Crystal record: Ni2CuSn (Pmmn)

The starting structure is a calculated one from the Alexandria database (agm003632652).

Method
VASP relaxed the cell in r2SCAN, with PBE PAW potentials (Ni, Cu, Sn_d), a 500 eV cutoff, Gaussian smearing of 0.1 eV. A copy was also relaxed with PBEsol (VASP), the machine-learned potential PET-OMat-S and mBEEF (VASP).

Computing times, on virtual CPUs of a shared Intel Xeon server
Method | k-points | One run
r2SCAN (VASP) | 9×7×9 | not given
r2SCAN (GPAW) | 9×7×9 | 8.5 min on 8 CPUs
PBEsol (VASP) | 9×7×9 | not given
mBEEF (VASP) | 9×7×9 | not given
PET-OMat-S | n/a | under 1 s on 1 CPU
One run is the wall time to compute the 8-atom cell from scratch, at fixed geometry with those k-points, plus any analysis of its bands, orbitals and charges, which differs between methods.

The properties listed below are for a state with no moment on Ni. mBEEF is a meta-GGA that was fitted to molecules, solids and adsorption together. The density of states is a broadened average over interpolated bands, and can be 20% or more from the value at the Fermi level itself.

Structure
The crystal is orthorhombic (Pmmn). Its primitive cell in POSCAR format:
Ni2CuSn
1.0
4.2958 0 0
0 5.4408 0
0 0 4.4358
Ni Cu Sn
4 2 2
Direct
0.5 0.7502 0.1904
0 0.7498 0.8096
0.5 0.2498 0.1904
0 0.2502 0.8096
0.5 0.5 0.7089
0 0 0.2911
0.5 0 0.6947
0 0.5 0.3053

Properties
Method | Formation energy (eV/atom) | Volume per atom (Å³) | Bulk modulus (GPa) | Density of states at E_F (states/eV per atom)
r2SCAN | −0.115 | 12.96 | n/a | 0.51
PBEsol | −0.191 | 12.80 | n/a | 0.53
PET-OMat-S | −0.144 | 13.28 | 150 | n/a
mBEEF | −0.173 | 12.76 | n/a | 0.49

It has no band gap in r2SCAN, and the states at the Fermi level are mainly Ni d.

Stability
At 0 K, PET-OMat-S finds no imaginary vibration in a supercell of 64 atoms.